Relaxed structures: Li4Mg

Films of Li4Mg with (100) faces were cut to different thicknesses. Each has the bulk's composition, and bare surfaces. The in-plane lattice was held at the bulk's, and all atoms relaxed.

The (100) surface of Li4Mg (C2/m), 6.8 Å film, relaxed in PBEsol (Quantum ESPRESSO):
5
Lattice="4.941 0 0 0 2.9813 0 0 0 18.515" pbc="T T F"
Li 2.471 2.854 6.57
Li 0 0.732 7.913
Mg 2.471 1.751 9.257
Li 0 2.77 10.602
Li 2.471 0.648 11.945

The (100) surface of Li4Mg (C2/m), 13.7 Å film, relaxed in PBEsol (Quantum ESPRESSO):
10
Lattice="4.941 0 0 0 2.9813 0 0 0 25.3551" pbc="T T F"
Li 2.471 2.822 6.562
Li 0 0.82 7.857
Mg 2.471 1.781 9.288
Li 0 0.019 10.582
Li 2.471 0.522 12.023
Li 0 1.749 13.332
Li 2.471 2.252 14.773
Mg 0 0.491 16.067
Li 2.471 1.451 17.498
Li 0 2.431 18.793

The (100) surface of Li4Mg (C2/m), 20.5 Å film, relaxed in PBEsol (Quantum ESPRESSO):
15
Lattice="4.941 0 0 0 2.9813 0 0 0 32.1952" pbc="T T F"
Li 2.471 2.827 6.575
Li 0 0.833 7.863
Mg 2.471 1.782 9.286
Li 0 0.015 10.578
Li 2.471 0.519 12.005
Li 0 1.726 13.325
Li 2.471 2.302 14.734
Mg 0 0.521 16.098
Li 2.471 1.721 17.461
Li 0 2.296 18.87
Li 2.471 0.522 20.19
Li 0 1.026 21.617
Mg 2.471 2.241 22.91
Li 0 0.209 24.332
Li 2.471 1.196 25.62
